Crystal record: In3GaAl4N2P6 (Cm)

This crystal was modelled from In2Al2NP3 (P3m1; itself made from InP by substitution) by replacing 25% of the In by Ga in an ordered pattern.

How was it computed?
We optimised the atoms and lattice with plane-wave r2SCAN in VASP, keeping the symmetry. For comparison we relaxed it with PBEsol (VASP).

Computing times, on virtual CPUs of a shared Intel Xeon server
Method | k-points | One run
r2SCAN (VASP) | 6×6×6 | 5.3 min on 16 CPUs
PBEsol (VASP) | 6×6×6 | 4.6 min on 8 CPUs
HSE06 (VASP) | 3×3×3 | 12 min on 16 CPUs
One run is the wall time to compute the 16-atom cell from scratch, at fixed geometry with those k-points, plus any analysis of its bands, orbitals and charges, which differs between methods.

The formation energy's elemental references include orthorhombic P.

Where are the atoms?
data_In3GaAl4N2P6
_symmetry_space_group_name_H-M 'Cm'
_symmetry_Int_Tables_number 8
_cell_length_a 26.058
_cell_length_b 3.816
_cell_length_c 6.612
_cell_angle_alpha 90
_cell_angle_beta 104.66
_cell_angle_gamma 90
loop_
_atom_site_label
_atom_site_fract_x
_atom_site_fract_y
_atom_site_fract_z
N1 0.0981 0 0.7863
N2 0.5961 0 0.2399
Al1 0.8759 0 0.2093
Al2 0.3728 0 0.7066
Al3 0.2475 0 0.919
Al4 0.7483 0 0.4113
P1 0.7135 0 0.0472
P2 0.2189 0 0.5535
P3 0.9697 0 0.306
P4 0.4657 0 0.7938
P5 0.3422 0 0.0118
P6 0.8422 0 0.5064
Ga1 0.6184 0 0.9603
In1 0.1185 0 0.4451
In2 0.0124 0 0.686
In3 0.5099 0 0.1675

What does the calculation predict?
Property | Method and value
Formation energy (eV/atom) | r2SCAN gives −0.377, PBEsol gives −0.244
Volume per atom (Å³) | r2SCAN gives 19.88, PBEsol gives 19.76

It has no band gap in r2SCAN.

What is known of its stability?
At 0 K, the machine-learned potential MACE-MPA-0 finds no imaginary vibration in a supercell of 64 atoms. Its r2SCAN energy of mixing from In2Al2NP3 and Ga2Al2NP3 in the P3m1 structure is +39 meV/atom.